Crystal record: WAu5 (Cmmm)

This crystal was modelled from WNi5 (Cmmm) by replacing Ni by Au.

How was it computed?
The geometry is from r2SCAN (our DFT code, 500 eV cutoff) under symmetry constraints. Values from the hybrid HSE06 (our DFT code), PBEsol (Quantum ESPRESSO) and the machine-learned potential PET-OMat-S follow a separate relaxation.

Computing times, on virtual CPUs of a shared AMD EPYC server
Method | k-points | One run
r2SCAN (our DFT code) | 12×12×11 | 2.5 min on 1 CPU
r2SCAN (VASP) | 12×12×11 | not given
PBEsol (Quantum ESPRESSO) | 12×12×11 | not given
r2SCAN (our DFT code, second run) | 12×12×11 | 84 s on 1 CPU
TM (VASP) | 12×12×11 | not given
HISS (our DFT code) | 10×10×9 | 61 s on 16 CPUs
HSE06 (our DFT code) | 10×10×9 | 56 s on 16 CPUs
PET-OMat-S | n/a | under 1 s on 1 CPU
One run is the wall time to compute the 6-atom cell from scratch, at fixed geometry with those k-points, plus any analysis of its bands, orbitals and charges, which differs between methods.

HSE06 tends to make a metal's bands too wide and its moments too large, so a GGA is often nearer to measurement. The density of states is a broadened average over interpolated bands, and can be 20% or more from the value at the Fermi level itself.

Where are the atoms?
The crystal is orthorhombic (Cmmm). Its primitive cell in POSCAR format:
WAu5
1.0
2.168 -5.979 0
2.168 5.979 0
0 0 3.9845
Au W
5 1
Direct
0.5 0.5 0.5
0.6629 0.3371 0
0.3371 0.6629 0
0.8378 0.1622 0.5
0.1622 0.8378 0.5
0 0 0

What does the calculation predict?
Property | r2SCAN | HSE06 | PBEsol | PET-OMat-S
Formation energy (eV/atom) | 0.403 | 0.460 | 0.344 | 0.344
Volume per atom (Å³) | 17.22 | 17.15 | 16.75 | 17.62
Bulk modulus (GPa) | n/a | n/a | n/a | 160
Density of states at E_F (states/eV per atom) | 0.71 | 0.45 | 0.81 | n/a
Highest phonon at Γ (cm⁻¹) | n/a | 148 | n/a | 140

It has no band gap in r2SCAN, and the states at the Fermi level are mainly W d and Au d. It has none in HISS or HSE06 either.

What is known of its stability?
At 0 K, HSE06 finds no imaginary vibration at the zone centre. In r2SCAN it is unstable against its elements.